DyTiFe11 (Imm2)

The starting structure is Materials Project mp-1225727.

Method
VASP relaxed the atoms and the lattice in PBE, with PBE PAW potentials (Ti_pv, Fe_pv, Dy_3), a 520 eV cutoff, Gaussian smearing of 0.1 eV and 6×6×6 k-points along the computed cell's own vectors. The spins are collinear and spin–orbit coupling is left out, so no moment has an orbital part. An atom's moment is the part within a sphere round it, so the atoms' moments needn't add up to the cell's. In a test, such moments on V to Ni lay typically 0.2 to 0.4 μB from measured ordered moments. In a test, a search of spin orders like the one below ended with antiparallel spins for three in four known antiferromagnets, and with parallel ones for seven in eight ferromagnets.

Computing times, on virtual CPUs of a shared Intel Xeon server
Method | k-points | Work | Runs | Total CPU time
PBE (VASP) | 6×6×6 | 1 cell of 13 atoms, relaxed | 6 | 30 h
A total includes any relaxation, mostly from another method's geometry, and further runs for band edges, spin states, other properties or references, whose cells and meshes can differ.

The 4f electrons of Dy are frozen in the core, as in Dy³⁺, so no computed moment includes theirs. By Hund's rules the free ion has 10 μB, from spin and orbit together, and a crystal's field can lower that. The PBE formation energy is against the pure elements, each relaxed by the same method, and has no fitted corrections. In a test on known compounds, such values lay typically 0.05 eV per atom from measured enthalpies, and over 0.18 in one case of ten. It doesn't show whether the crystal is stable against other compounds.

Structure
The crystal is orthorhombic (Imm2). Its 13-atom cell in extended XYZ format, in Å:
13
Lattice="-2.3551 4.2113 4.2503 2.3551 -4.2113 4.2503 2.3551 4.2113 -4.2503" pbc="T T T"
Ti 0 0 5.357
Fe 2.355 0 1.98
Fe 0 4.211 2.312
Fe 0 2.39 4.247
Fe 2.355 1.821 -0.004
Fe 1.175 2.1 2.137
Fe 1.181 6.311 -2.114
Fe 1.175 -2.1 2.137
Fe 1.181 2.111 -2.114
Fe 0 0 3.008
Fe 0 2.996 0.003
Fe 0 5.426 0.003
Dy 0 0 0.049

Spin moments in μB, without the 4f electrons of Dy, in the same order of atoms:
PBE: −0.83 2.21 2.01 2.26 2.26 1.79 1.79 1.79 1.79 2.17 2.48 2.48 −0.44

Results
Net spin moment of the 13-atom cell, without the 4f electrons of Dy: PBE gives 21.18 μB
Formation energy: PBE gives −0.080 eV/atom
Volume: PBE gives 12.97 Å³ per atom

In PBE the state given has antiparallel spins that don't cancel, and no gap or one of under 0.1 eV. Its spins started with sizes of 3 μB on Fe. The crystal was first relaxed from a start with parallel spins, and two other patterns of signs were then tried at that geometry. The first state is the one given. The nearest other had antiparallel spins that cancel, and lay 83 meV per atom of Fe above it. An order that wasn't tried may lie lower. The relaxation kept the symmetry of the atoms and their starting spins. Any distortions of under 0.02 Å were then averaged out.

Experiment
The measured ordered moment of Dy is 9.7 μB at 2 K (Isnard et al., 2020; on samples of about this composition whose sites are disordered; it includes the orbital moment).